InHf2Ti (P4/mmm)

This crystal was modelled from MgZr2Ti (P4/mmm) by replacing Zr by Hf, then replacing Mg by In.

Method
We optimised the atoms and lattice with plane-wave r2SCAN in our DFT code, keeping the symmetry. For comparison we relaxed it with the hybrid HSE06 (our DFT code), PBEsol (our DFT code) and the machine-learned potential PET-MAD-S 1.6.

Computing times, on virtual CPUs of a shared AMD EPYC server
Method | k-points | One run
r2SCAN (our DFT code) | 12×12×4 | 44 s on 1 CPU
r2SCAN (VASP) | 12×12×4 | not given
PBEsol (our DFT code) | 12×12×4 | 26 s on 1 CPU
mBEEF (VASP) | 12×12×4 | not given
r2SCAN+SOC (our DFT code) | 12×12×4 | 67 s on 1 CPU
HSE06 (our DFT code) | 10×10×3 | 51 s on 2 CPUs
PET-MAD-S 1.6 | n/a | under 1 s on 1 CPU
PBEsol+DMFT (w2dynamics) | 16×16×6 | not given
One run is the wall time to compute the 4-atom cell from scratch, at fixed geometry with those k-points, plus any analysis of its bands, orbitals and charges, which differs between methods. DMFT's k-points and times are for primitive cells, which can have fewer atoms, and one run covers its bands and all the iterations of its loop.

The Fermi velocity is from interpolated bands, which at times puts it 10 to 20% too low. HSE06 tends to make a metal's bands too wide and its moments too large, so a GGA is often nearer to measurement. The density of states is a broadened average over interpolated bands, and can be 20% or more from the value at the Fermi level itself.

Structure
The crystal is tetragonal (P4/mmm). Its primitive cell in POSCAR format:
InHf2Ti
1.0
3.0468 0 0
0 3.0468 0
0 0 8.9652
In Ti Hf
1 1 2
Direct
0 0 0
0 0 0.5
0.5 0.5 0.2652
0.5 0.5 0.7348

Properties
Property | r2SCAN | HSE06 | PBEsol | PET-MAD-S 1.6
Formation energy (eV/atom) | −0.136 | −0.131 | −0.125 | −0.136
Volume per atom (Å³) | 20.81 | 20.96 | 20.19 | 20.68
Bulk modulus (GPa) | n/a | 108 | 109 | 94
Density of states at E_F (states/eV per atom) | 0.96 | 0.59 | 0.96 | n/a
Highest phonon at Γ (cm⁻¹) | 241 | n/a | 248 | 215
Mean Fermi velocity (10⁵ m/s) | 2.9 | 4.4 | 3.0 | n/a

It has no band gap in r2SCAN, and the states at the Fermi level are mainly Hf d and Ti d. It has none in HSE06 either. Dynamical mean-field theory (PBEsol+DMFT in w2dynamics; U = 3.7 eV and J = 0.57 eV on Ti d) describes the paramagnet at 600 K. Such results depend on U and J. The paramagnet is a Fermi liquid. It has a mass enhancement of 1.1 and no large unscreened d moment.

Stability
At 0 K, r2SCAN finds no imaginary vibration at the zone centre.